Crystal record: Eu2Mn2Zn3Sb (Cmcm)

The starting structure is that of Pr2Zn5Sn (Cmcm), with Pr replaced by Eu, Sn replaced by Sb, and the Zn on one of its sites replaced by Mn.

VASP relaxed the atoms and the lattice in PBE+U, with PBE PAW potentials (Mn_pv, Zn, Sb, Eu), a 520 eV cutoff, Gaussian smearing of 0.1 eV, U = 6 eV on Eu f and 6×6×3 k-points along the computed cell's own vectors. The spins are collinear and spin–orbit coupling is left out, so no moment has an orbital part. An atom's moment is the part within a sphere round it, so the atoms' moments needn't add up to the cell's. In a test, such moments on V to Ni lay typically 0.2 to 0.4 μB from measured ordered moments. In a test, a search of spin orders like the one below ended with antiparallel spins for three in four known antiferromagnets, and with parallel ones for seven in eight ferromagnets.

Computing times, on virtual CPUs of a shared Intel Xeon server
Method | k-points | Work | Runs | Total CPU time
PBE+U (VASP) | 6×6×3 | 1 cell of 16 atoms, relaxed | 5 | 42 h
A total includes any relaxation, mostly from another method's geometry, and further runs for band edges, spin states, other properties or references, whose cells and meshes can differ.

The PBE+U formation energy is against the pure elements, each relaxed by the same method, and has no fitted corrections. In a test on known compounds, such values lay typically 0.05 eV per atom from measured enthalpies, and over 0.18 in one case of ten. It doesn't show whether the crystal is stable against other compounds.

The crystal is orthorhombic (Cmcm). Its 16-atom cell in fractional coordinates:
a, b, c = 8.616, 8.616, 9.375 Å; α, β, γ = 90°, 90°, 149.22°
Mn 0.6714 0.3286 0.9843
Mn 0.3286 0.6714 0.0157
Mn 0.6714 0.3286 0.5157
Mn 0.3286 0.6714 0.4843
Zn 0.8218 0.1782 0.888
Zn 0.1782 0.8218 0.112
Zn 0.8218 0.1782 0.612
Zn 0.1782 0.8218 0.388
Zn 0.3959 0.6041 0.75
Zn 0.6041 0.3959 0.25
Sb 0.5643 0.4357 0.75
Sb 0.4357 0.5643 0.25
Eu 0.2065 0.7935 0.75
Eu 0.7935 0.2065 0.25
Eu 0 0 0
Eu 0 0 0.5

Spin moments in μB, in the same order of atoms:
PBE+U: −3.63 −3.63 −3.63 −3.63 0.07 0.07 0.07 0.07 0.02 0.02 −0.01 −0.01 6.73 6.73 6.76 6.76

Net spin moment of the 16-atom cell: PBE+U gives 14.20 μB
Formation energy: PBE+U gives −0.179 eV/atom
Volume: PBE+U gives 22.26 Å³ per atom

In PBE+U the state given has antiparallel spins that don't cancel, and no gap or one of under 0.1 eV. Its spins started with sizes of 4 μB on Mn and 7 μB on Eu. The crystal was first relaxed from a start with the spin of Eu opposed to those of the 3d metals, and two other patterns of signs were then tried at that geometry. The first state is the one given. The nearest other had parallel spins, with a net moment of 42.59 μB for this cell, and lay 48 meV per atom of Eu or Mn above it. An order that wasn't tried may lie lower. The relaxation kept the symmetry of the atoms and their starting spins. Any distortions of under 0.02 Å were then averaged out.